PdTi2Ge2 (P4/mbm)

The starting structure is a calculated one from the Alexandria database (agm003023003).

How was it computed?
r2SCAN: meta-GGA DFT (VASP), gave the structure
PET-MAD-S 1.6: machine-learned potential, relaxed for itself
LDA: plane-wave DFT (GPAW), at the r2SCAN geometry

Computing times, on virtual CPUs of a shared Intel Xeon server
Method | k-points | One run
r2SCAN (VASP) | 5×5×9 | not given
r2SCAN (GPAW) | 5×5×9 | 1.8 min on 8 CPUs
LDA (GPAW) | 5×5×9 | 2.2 min on 2 CPUs
MGGAC (VASP) | 5×5×9 | not given
r2SCAN+rVV10 (VASP) | 5×5×9 | not given
PET-MAD-S 1.6 | n/a | under 1 s on 1 CPU
One run is the wall time to compute the 10-atom cell from scratch, at fixed geometry with those k-points, plus any analysis of its bands, orbitals and charges, which differs between methods.

The density of states is a broadened average over interpolated bands, and can be 20% or more from the value at the Fermi level itself.

What does the calculation predict?
Method | Formation energy (eV/atom) | Density of states within 0.4 eV of E_F (states/eV per atom)
r2SCAN | −0.640 | 0.63
PET-MAD-S 1.6 | −0.634 | n/a
LDA | n/a | 0.71

What is known of its stability?
At 0 K, PBEsol in the program VASP finds no imaginary vibration at the zone centre, though PET-MAD-S 1.6 finds it unstable, with imaginary vibration at the zone centre (down to 215i cm⁻¹).

Where are the atoms?
The crystal is tetragonal (P4/mbm). Its primitive cell in extended XYZ format, in Å:
10
Lattice="6.4495 0 0 0 6.4495 0 0 0 3.7828" pbc="T T T"
Ti 1.098 4.323 0
Ti 5.351 2.127 0
Ti 2.127 1.098 0
Ti 4.323 5.351 0
Ge 2.359 5.584 1.891
Ge 4.09 0.866 1.891
Ge 0.866 2.359 1.891
Ge 5.584 4.09 1.891
Pd 0 0 1.891
Pd 3.225 3.225 1.891